Ta3Nb2Ag (P4/mmm)

This crystal was built from Ta3Nb2Au (P4/mmm) by replacing Au by Ag.

r2SCAN: meta-GGA DFT (our DFT code), gave the structure
HSE06: hybrid DFT (our DFT code), relaxed for itself

Computing times, on virtual CPUs of a shared AMD EPYC server
Method | k-points | One run
r2SCAN (our DFT code) | 11×11×4 | 39 s on 1 CPU
r2SCAN+SOC (our DFT code) | 11×11×4 | 84 s on 1 CPU
MS0 (VASP) | 11×11×4 | not given
HSE06 (our DFT code) | 9×9×3 | 56 s on 4 CPUs
One run is the wall time to compute the 6-atom cell from scratch, at fixed geometry with those k-points, plus any analysis of its bands, orbitals and charges, which differs between methods.

The plasma energy is the unscreened one, from the bands' slopes on the Fermi surface, which was sampled on a fine grid of its own, and not on the k-mesh. It is not the plasmon's energy, which is shifted by transitions between bands. Among metals that have been measured, Drude fits to optical data mostly come within 10% of such values for simple and noble metals. They are up to about 40% lower for transition metals and their compounds, and lower still for strongly correlated ones. The mean over directions is a root mean square, and can be far from the value in any one direction: here the values in the basal plane and along c differ by a factor of up to 1.5. Spin-orbit coupling can matter with Ta: in tests on metals with 5d elements, it lowered the plasma energy by 5% typically and 17% at most. The resistivity is only the part that phonons cause in a perfect, ordered crystal, by the Boltzmann equation with harmonic phonons and no thermal expansion. In tests, half of 74 compounds measured 1.1 to 2 times r2SCAN's value, or 1.2 to 2.1 times PBEsol's, in part from their defects. A quarter measured more, carbides often several times as much, and a few about a third less than was computed. Spin-orbit coupling is left out, and can matter with Ta: in tests with Ta, W, Re, Ir and Pt, leaving it out put the resistivity 4 to 36% low. The mean over directions is the inverse of the mean conductivity, and is near a polycrystal's value. HSE06 tends to make a metal's bands too wide and its moments too large, so a GGA is often nearer to measurement.

The crystal is tetragonal (P4/mmm). Its primitive cell in POSCAR format:
Ta3Nb2Ag
1.0
3.3511 0 0
0 3.3511 0
0 0 9.5827
Nb Ta Ag
2 3 1
Direct
0.5 0.5 0.1707
0.5 0.5 0.8293
0 0 0
0 0 0.3247
0 0 0.6753
0.5 0.5 0.5

At 0 K, r2SCAN finds no imaginary vibration in a supercell of 300 atoms. In r2SCAN it is unstable against its elements.

Property | r2SCAN | HSE06
Formation energy (eV/atom) | 0.156 | 0.146
Volume per atom (Å³) | 17.94 | 17.96
Resistivity from phonons at 300 K (mean over directions), in μΩ cm | 34.7 | n/a
Drude plasma energy (mean over directions), in eV | 5.27 | n/a

It has no band gap in r2SCAN, and the states at the Fermi level are mainly Ta d and Nb d. It has none in HSE06 either.